Relaxed structures: ScHfIn

In ScHfIn, every Sc atom was replaced by Ti or Lu. Each began in the structure of ScHfIn, and the atoms and the lattice relaxed within its symmetry.

ScHfIn (P4/nmm), relaxed in SG4 (VASP):
{"group": "P4/nmm", "origin": 2, "cell": {"a": 4.2, "c": 7.798}, "sites": [["Hf", "2a", 0.25, 0.75, 0], ["In", "2c", 0.25, 0.25, 0.2809], ["Sc", "2c", 0.25, 0.25, 0.6685]]}

TiHfIn (P4/nmm), relaxed in PBEsol (VASP):
{"group": "P4/nmm", "origin": 2, "cell": {"a": 4.084, "c": 7.452}, "sites": [["Hf", "2a", 0.25, 0.75, 0], ["In", "2c", 0.25, 0.25, 0.305], ["Ti", "2c", 0.25, 0.25, 0.6861]]}

TiHfIn (P4/nmm), relaxed in SG4 (VASP):
{"group": "P4/nmm", "origin": 2, "cell": {"a": 4.092, "c": 7.462}, "sites": [["Hf", "2a", 0.25, 0.75, 0], ["In", "2c", 0.25, 0.25, 0.3043], ["Ti", "2c", 0.25, 0.25, 0.6853]]}

LuHfIn (P4/nmm), relaxed in PBEsol (VASP):
{"group": "P4/nmm", "origin": 2, "cell": {"a": 4.285, "c": 7.912}, "sites": [["Hf", "2a", 0.25, 0.75, 0], ["In", "2c", 0.25, 0.25, 0.2705], ["Lu", "2c", 0.25, 0.25, 0.6645]]}

LuHfIn (P4/nmm), relaxed in SG4 (VASP):
{"group": "P4/nmm", "origin": 2, "cell": {"a": 4.297, "c": 7.929}, "sites": [["Hf", "2a", 0.25, 0.75, 0], ["In", "2c", 0.25, 0.25, 0.2691], ["Lu", "2c", 0.25, 0.25, 0.6634]]}

TiHfIn (P4/nmm), held on the lattice of ScHfIn, relaxed in r2SCAN (VASP):
{"group": "P4/nmm", "origin": 2, "cell": {"a": 4.248, "c": 7.838}, "sites": [["Hf", "2a", 0.25, 0.75, 0], ["In", "2c", 0.25, 0.25, 0.2989], ["Ti", "2c", 0.25, 0.25, 0.6952]]}

TiHfIn (P4/nmm), held on the lattice of ScHfIn, relaxed in PBEsol (VASP):
{"group": "P4/nmm", "origin": 2, "cell": {"a": 4.188, "c": 7.789}, "sites": [["Hf", "2a", 0.25, 0.75, 0], ["In", "2c", 0.25, 0.25, 0.3014], ["Ti", "2c", 0.25, 0.25, 0.6958]]}

TiHfIn (P4/nmm), held on the lattice of ScHfIn, relaxed in SG4 (VASP):
{"group": "P4/nmm", "origin": 2, "cell": {"a": 4.2, "c": 7.798}, "sites": [["Hf", "2a", 0.25, 0.75, 0], ["In", "2c", 0.25, 0.25, 0.3006], ["Ti", "2c", 0.25, 0.25, 0.6948]]}
